Crystal record: KTlTiF6 (P3m1)

This crystal was built from K2TiF6 (P-3m1) by replacing 50% of the K by Tl in an ordered pattern.

We optimised the atoms and lattice with plane-wave r2SCAN in our DFT code, keeping the symmetry. We then ran the hybrid HSEsol (VASP) on the result. For comparison we relaxed it with PBEsol (our DFT code) and the machine-learned potential PET-MAD-S 1.6.

Computing times, on virtual CPUs of a shared Intel Xeon (Granite Rapids) server
Method | k-points | One run
r2SCAN (our DFT code) | 5×5×6 | 78 s on 1 CPU
r2SCAN (VASP) | 5×5×6 | not given
PBEsol (our DFT code) | 5×5×6 | 37 s on 1 CPU
LAK (VASP) | 5×5×6 | not given
HSEsol (VASP) | 3×3×3 | not given
PET-MAD-S 1.6 | n/a | under 1 s on 1 CPU
One run is the wall time to compute the 9-atom cell from scratch, at fixed geometry with those k-points, plus any analysis of its bands, orbitals and charges, which differs between methods.

Spin-orbit coupling is left out of the properties listed below, though the crystal holds Tl.

Band gap (eV): r2SCAN gives 3.96, HSEsol gives 4.98, PBEsol gives 3.76
Formation energy (eV/atom): r2SCAN gives −3.262, PBEsol gives −3.005, PET-MAD-S 1.6 gives −3.297
Volume per atom (Å³): r2SCAN gives 15.38, PBEsol gives 15.41, PET-MAD-S 1.6 gives 15.25
Mean static permittivity: PBEsol gives 18.4
Bulk modulus (GPa): PBEsol gives 30, PET-MAD-S 1.6 gives 35
Harmonic-mean hole mass (m_e): PBEsol gives 1.98

In r2SCAN the gap is indirect; the valence edge is mainly Tl s and F p; the conduction edge is mainly Ti d.

At 0 K, PBEsol finds no imaginary vibration at the zone centre. Its r2SCAN energy of mixing from K2TiF6 and Tl2TiF6 in the P-3m1 structure is +6 meV/atom.

The crystal is trigonal (P3m1). Its primitive cell in POSCAR format:
KTlTiF6
1.0
2.9152 5.0493 0
2.9152 -5.0493 0
0 0 -4.7024
F Tl K Ti
6 1 1 1
Direct
0.3096 0.1548 0.7776
0.8452 0.1548 0.7776
0.8452 0.6904 0.7776
0.1533 0.3065 0.2235
0.6935 0.8467 0.2235
0.1533 0.8467 0.2235
0.3333 0.6667 0.6945
0.6667 0.3333 0.3035
0 0 0.9989

Ti has 6 F at 1.87 to 1.88 Å.